Relaxed structures: HgAlSCl

In HgAlSCl, one Hg atom in 9 was replaced by Ga, In or Au. All runs used one cell of 36 atoms, in which the atoms and the lattice relaxed.

HgAlSCl (P3m1), relaxed in rVV10:
{"group": "P3m1", "cell": {"a": 3.628, "c": 9.261}, "sites": [["Al", "1c", "2/3", "1/3", 0.4369], ["Cl", "1c", "2/3", "1/3", 0.6634], ["Hg", "1a", 0, 0, 0.9868], ["S", "1b", "1/3", "2/3", 0.3302]]}

HgAlSCl (P3m1), relaxed in HSE06+D3(BJ):
{"group": "P3m1", "cell": {"a": 3.569, "c": 9.248}, "sites": [["Al", "1a", 0, 0, 0.4365], ["Cl", "1a", 0, 0, 0.6604], ["Hg", "1b", "1/3", "2/3", 0.9901], ["S", "1c", "2/3", "1/3", 0.3303]]}

Ga substituting for Hg in HgAlSCl (P3m1), 1 in 9, relaxed in rVV10:
{"group": "R3m", "cell": {"a": 10.852, "c": 27.561}, "sites": [["Al", "9b", 0.222, 0.111, 0.1136], ["Al", "9b", 0.222, 0.111, 0.4466], ["Al", "9b", 0.222, 0.444, 0.4461], ["Cl", "9b", 0.222, 0.111, 0.7032], ["Cl", "9b", 0.2221, 0.4442, 0.7035], ["Cl", "9b", 0.2222, 0.4443, 0.037], ["Ga", "3a", 0, 0, 0.9405], ["Hg", "3a", 0, 0, 0.2629], ["Hg", "3a", 0, 0, 0.5961], ["Hg", "18c", 0, 0.3332, 0.9301], ["S", "9b", 0.1106, 0.2212, 0.8158], ["S", "9b", 0.1108, 0.5554, 0.1492], ["S", "9b", 0.111, 0.5555, 0.816]]}

Ga substituting for Hg in HgAlSCl (P3m1), 1 in 9, relaxed in r2SCAN+D3(BJ):
{"group": "R3m", "cell": {"a": 10.719, "c": 27.574}, "sites": [["Al", "9b", 0.1105, 0.5552, 0.7756], ["Al", "9b", 0.1109, 0.2218, 0.7752], ["Al", "9b", 0.111, 0.2219, 0.4419], ["Cl", "9b", 0.1102, 0.5551, 0.5177], ["Cl", "9b", 0.111, 0.222, 0.1843], ["Cl", "9b", 0.1111, 0.5555, 0.184], ["Ga", "3a", 0, 0, 0.9504], ["Hg", "3a", 0, 0, 0.2924], ["Hg", "3a", 0, 0, 0.6257], ["Hg", "18c", 0, 0.339, 0.9587], ["S", "9b", 0.2218, 0.1109, 0.0732], ["S", "9b", 0.2221, 0.1111, 0.7398], ["S", "9b", 0.2221, 0.4443, 0.0729]]}

In substituting for Hg in HgAlSCl (P3m1), 1 in 9, relaxed in rVV10:
{"group": "R3m", "cell": {"a": 10.862, "c": 27.621}, "sites": [["Al", "9b", 0.222, 0.111, 0.558], ["Al", "9b", 0.222, 0.444, 0.5578], ["Al", "9b", 0.2221, 0.111, 0.2253], ["Cl", "9b", 0.2215, 0.443, 0.8154], ["Cl", "9b", 0.2217, 0.1109, 0.815], ["Cl", "9b", 0.2221, 0.4442, 0.1486], ["Hg", "3a", 0, 0, 0.3743], ["Hg", "3a", 0, 0, 0.7076], ["Hg", "18c", 0.004, 0.3334, 0.3748], ["In", "3a", 0, 0, 0.0494], ["S", "9b", 0.1106, 0.2213, 0.9273], ["S", "9b", 0.1109, 0.5555, 0.9273], ["S", "9b", 0.111, 0.5555, 0.2605]]}

Au substituting for Hg in HgAlSCl (P3m1), 1 in 9, relaxed in rVV10:
36
Lattice="-0.0002 -10.9561 0.0751 -9.3808 5.4845 -0.7952 4.2736 -5.4148 -8.9825" pbc="T T T"
S -5.834 -9.189 -6.676
S -5.82 -5.539 -6.692
S -5.822 -1.882 -6.715
S -2.69 -3.71 -6.454
S -2.678 -11.031 -6.422
S -2.673 -7.351 -6.447
S 0.435 -5.543 -6.17
S 0.431 -12.845 -6.136
S 0.429 -9.193 -6.147
Al -6.938 -7.362 -5.783
Al -6.938 -3.705 -5.806
Al -6.934 -0.045 -5.831
Al -3.802 -9.183 -5.574
Al -3.807 -1.875 -5.571
Al -3.805 -5.537 -5.546
Al -0.685 -7.36 -5.257
Al -0.68 -3.706 -5.299
Al -0.686 -11.015 -5.24
Cl -7.063 -7.343 -3.687
Cl -7.095 -3.692 -3.72
Cl -7.066 -0.04 -3.734
Cl -3.942 -9.16 -3.478
Cl -3.972 -5.519 -3.456
Cl -3.982 -1.868 -3.48
Cl -0.841 -7.343 -3.164
Cl -0.856 -3.693 -3.202
Cl -0.847 -11.01 -3.147
Hg -8.57 1.637 -0.895
Hg -8.653 4.443 -0.869
Hg -8.501 -1.167 -0.812
Au -8.497 -3.844 -0.673
Hg -5.201 0.121 -0.576
Hg -5.457 -3.835 -0.524
Hg -2.214 -9.213 -0.252
Hg -2.518 -5.604 -0.254
Hg -2.61 -2.011 -0.284

Au substituting for Hg in HgAlSCl (P3m1), 1 in 9, relaxed in r2SCAN+D3(BJ):
36
Lattice="0.003 -10.8021 0.0541 -9.2954 5.4088 -0.767 4.2539 -5.3574 -9.01" pbc="T T T"
S -5.763 -9.07 -6.672
S -5.752 -5.469 -6.683
S -5.755 -1.864 -6.697
S -2.638 -10.884 -6.432
S -2.634 -7.257 -6.446
S -2.652 -3.668 -6.449
S 0.446 -12.675 -6.16
S 0.44 -9.071 -6.158
S 0.446 -5.476 -6.171
Al -6.86 -7.269 -5.789
Al -6.862 -3.664 -5.802
Al -6.858 -0.055 -5.814
Al -3.752 -9.065 -5.584
Al -3.758 -5.47 -5.551
Al -3.759 -1.859 -5.571
Al -0.664 -10.873 -5.269
Al -0.666 -7.268 -5.269
Al -0.661 -3.665 -5.31
Cl -6.999 -7.258 -3.715
Cl -7.021 -3.655 -3.737
Cl -6.999 -0.053 -3.74
Cl -3.894 -9.052 -3.51
Cl -3.928 -5.455 -3.483
Cl -3.934 -1.856 -3.502
Cl -0.824 -10.874 -3.197
Cl -0.826 -7.257 -3.197
Cl -0.838 -3.654 -3.236
Hg -8.519 1.611 -0.868
Hg -8.441 -1.151 -0.794
Hg -8.568 4.377 -0.833
Au -8.412 -3.791 -0.674
Hg -5.124 0.109 -0.561
Hg -5.452 -3.715 -0.521
Hg -2.492 -5.397 -0.262
Hg -2.625 -1.975 -0.276
Hg -2.113 -9.175 -0.246

Au substituting for Hg in HgAlSCl (P3m1), 1 in 9, relaxed in HSE06+D3(BJ):
36
Lattice="0.0027 -10.7771 0.0914 -9.1956 5.3985 -0.8037 4.187 -5.3139 -8.9429" pbc="T T T"
Au -4.098 -9.103 -9.572
S -5.708 -5.444 -6.665
S -5.712 -1.846 -6.688
S -5.717 -9.03 -6.64
S -2.624 -10.849 -6.397
S -2.614 -7.223 -6.428
S -2.637 -3.642 -6.434
S 0.426 -12.633 -6.094
S 0.422 -9.041 -6.115
S 0.43 -5.445 -6.144
Al -6.802 -3.639 -5.781
Al -6.796 -0.035 -5.808
Al -6.8 -7.233 -5.747
Al -3.719 -9.025 -5.556
Al -3.733 -1.837 -5.554
Al -3.728 -5.439 -5.533
Al -0.669 -3.641 -5.274
Al -0.675 -10.831 -5.212
Al -0.668 -7.233 -5.236
Cl -6.928 -7.214 -3.679
Cl -6.955 -3.626 -3.722
Cl -6.927 -0.025 -3.74
Cl -3.85 -8.998 -3.487
Cl -3.89 -5.427 -3.47
Cl -3.903 -1.829 -3.491
Cl -0.808 -7.214 -3.17
Cl -0.838 -3.631 -3.207
Cl -0.831 -10.825 -3.147
Hg -8.434 1.616 -0.851
Hg -8.624 4.371 -0.854
Hg -8.27 -1.147 -0.768
Hg -5.373 -3.781 -0.494
Hg -5.055 0.214 -0.55
Hg -2.605 -2.002 -0.258
Hg -2.068 -9.001 -0.203
Hg -2.495 -5.552 -0.23
